Relaxed structures: MgCd3S3Se

In MgCd3S3Se at 1 GPa, every Mg atom was replaced by Be or Zn. Each began in the structure of MgCd3S3Se, and the atoms and the lattice relaxed at 1 GPa within its symmetry.

MgCd3S3Se (P3m1), at 1 GPa, relaxed in r2SCAN (our DFT code):
{"group": "P3m1", "cell": {"a": 4.147, "c": 13.507}, "sites": [["Cd", "1b", "1/3", "2/3", 0.0031], ["Cd", "1c", "2/3", "1/3", 0.2525], ["Cd", "1c", "2/3", "1/3", 0.755], ["Mg", "1b", "1/3", "2/3", 0.4897], ["S", "1b", "1/3", "2/3", 0.1911], ["S", "1c", "2/3", "1/3", 0.4406], ["S", "1c", "2/3", "1/3", 0.9423], ["Se", "1b", "1/3", "2/3", 0.6797]]}

MgCd3S3Se (P3m1), at 1 GPa, relaxed in SG4 (VASP):
{"group": "P3m1", "cell": {"a": 4.124, "c": 13.379}, "sites": [["Cd", "1b", "1/3", "2/3", 0.003], ["Cd", "1c", "2/3", "1/3", 0.2523], ["Cd", "1c", "2/3", "1/3", 0.7553], ["Mg", "1b", "1/3", "2/3", 0.4885], ["S", "1b", "1/3", "2/3", 0.1915], ["S", "1c", "2/3", "1/3", 0.4406], ["S", "1c", "2/3", "1/3", 0.943], ["Se", "1b", "1/3", "2/3", 0.6798]]}

MgCd3S3Se (P3m1), at 1 GPa, relaxed in r2SCAN+D4 (our DFT code):
{"group": "P3m1", "cell": {"a": 4.131, "c": 13.46}, "sites": [["Cd", "1b", "1/3", "2/3", 0.0031], ["Cd", "1c", "2/3", "1/3", 0.2526], ["Cd", "1c", "2/3", "1/3", 0.7551], ["Mg", "1b", "1/3", "2/3", 0.4895], ["S", "1b", "1/3", "2/3", 0.1911], ["S", "1c", "2/3", "1/3", 0.4407], ["S", "1c", "2/3", "1/3", 0.9424], ["Se", "1b", "1/3", "2/3", 0.6794]]}

BeCd3S3Se (P3m1), at 1 GPa, relaxed in r2SCAN (our DFT code):
{"group": "P3m1", "cell": {"a": 3.973, "c": 13.458}, "sites": [["Be", "1b", "1/3", "2/3", 0.4964], ["Cd", "1b", "1/3", "2/3", 0.0065], ["Cd", "1c", "2/3", "1/3", 0.2674], ["Cd", "1c", "2/3", "1/3", 0.7468], ["S", "1b", "1/3", "2/3", 0.1919], ["S", "1c", "2/3", "1/3", 0.4542], ["S", "1c", "2/3", "1/3", 0.9315], ["Se", "1b", "1/3", "2/3", 0.6593]]}

BeCd3S3Se (P3m1), at 1 GPa, relaxed in PBEsol (our DFT code):
{"group": "P3m1", "cell": {"a": 3.938, "c": 13.338}, "sites": [["Be", "1b", "1/3", "2/3", 0.4949], ["Cd", "1b", "1/3", "2/3", 0.0067], ["Cd", "1c", "2/3", "1/3", 0.2676], ["Cd", "1c", "2/3", "1/3", 0.7472], ["S", "1b", "1/3", "2/3", 0.1922], ["S", "1c", "2/3", "1/3", 0.4545], ["S", "1c", "2/3", "1/3", 0.9319], ["Se", "1b", "1/3", "2/3", 0.6591]]}

BeCd3S3Se (P3m1), at 1 GPa, relaxed in SG4 (VASP):
{"group": "P3m1", "cell": {"a": 3.934, "c": 13.373}, "sites": [["Be", "1b", "1/3", "2/3", 0.4945], ["Cd", "1b", "1/3", "2/3", 0.0071], ["Cd", "1c", "2/3", "1/3", 0.2685], ["Cd", "1c", "2/3", "1/3", 0.7471], ["S", "1b", "1/3", "2/3", 0.1923], ["S", "1c", "2/3", "1/3", 0.455], ["S", "1c", "2/3", "1/3", 0.9315], ["Se", "1b", "1/3", "2/3", 0.658]]}

BeCd3S3Se (P3m1), at 1 GPa, relaxed in r2SCAN+D4 (our DFT code):
{"group": "P3m1", "cell": {"a": 3.953, "c": 13.434}, "sites": [["Be", "1b", "1/3", "2/3", 0.4961], ["Cd", "1b", "1/3", "2/3", 0.0068], ["Cd", "1c", "2/3", "1/3", 0.2678], ["Cd", "1c", "2/3", "1/3", 0.747], ["S", "1b", "1/3", "2/3", 0.1918], ["S", "1c", "2/3", "1/3", 0.4542], ["S", "1c", "2/3", "1/3", 0.9313], ["Se", "1b", "1/3", "2/3", 0.6589]]}

ZnCd3S3Se (P3m1), at 1 GPa, relaxed in r2SCAN (our DFT code):
{"group": "P3m1", "cell": {"a": 4.077, "c": 13.516}, "sites": [["Cd", "1b", "1/3", "2/3", 0.0045], ["Cd", "1c", "2/3", "1/3", 0.2579], ["Cd", "1c", "2/3", "1/3", 0.7522], ["S", "1b", "1/3", "2/3", 0.1912], ["S", "1c", "2/3", "1/3", 0.4453], ["S", "1c", "2/3", "1/3", 0.9382], ["Se", "1b", "1/3", "2/3", 0.6726], ["Zn", "1b", "1/3", "2/3", 0.4921]]}

ZnCd3S3Se (P3m1), at 1 GPa, relaxed in PBEsol (our DFT code):
{"group": "P3m1", "cell": {"a": 4.043, "c": 13.401}, "sites": [["Cd", "1b", "1/3", "2/3", 0.0046], ["Cd", "1c", "2/3", "1/3", 0.2578], ["Cd", "1c", "2/3", "1/3", 0.7527], ["S", "1b", "1/3", "2/3", 0.1912], ["S", "1c", "2/3", "1/3", 0.4452], ["S", "1c", "2/3", "1/3", 0.9385], ["Se", "1b", "1/3", "2/3", 0.6726], ["Zn", "1b", "1/3", "2/3", 0.4914]]}

ZnCd3S3Se (P3m1), at 1 GPa, relaxed in SG4 (VASP):
{"group": "P3m1", "cell": {"a": 4.048, "c": 13.41}, "sites": [["Cd", "1b", "1/3", "2/3", 0.0047], ["Cd", "1c", "2/3", "1/3", 0.2581], ["Cd", "1c", "2/3", "1/3", 0.7526], ["S", "1b", "1/3", "2/3", 0.1915], ["S", "1c", "2/3", "1/3", 0.4456], ["S", "1c", "2/3", "1/3", 0.9385], ["Se", "1b", "1/3", "2/3", 0.6721], ["Zn", "1b", "1/3", "2/3", 0.4909]]}

ZnCd3S3Se (P3m1), at 1 GPa, relaxed in r2SCAN+D4 (our DFT code):
{"group": "P3m1", "cell": {"a": 4.06, "c": 13.478}, "sites": [["Cd", "1b", "1/3", "2/3", 0.0047], ["Cd", "1c", "2/3", "1/3", 0.2582], ["Cd", "1c", "2/3", "1/3", 0.7524], ["S", "1b", "1/3", "2/3", 0.1912], ["S", "1c", "2/3", "1/3", 0.4454], ["S", "1c", "2/3", "1/3", 0.9381], ["Se", "1b", "1/3", "2/3", 0.6722], ["Zn", "1b", "1/3", "2/3", 0.4919]]}
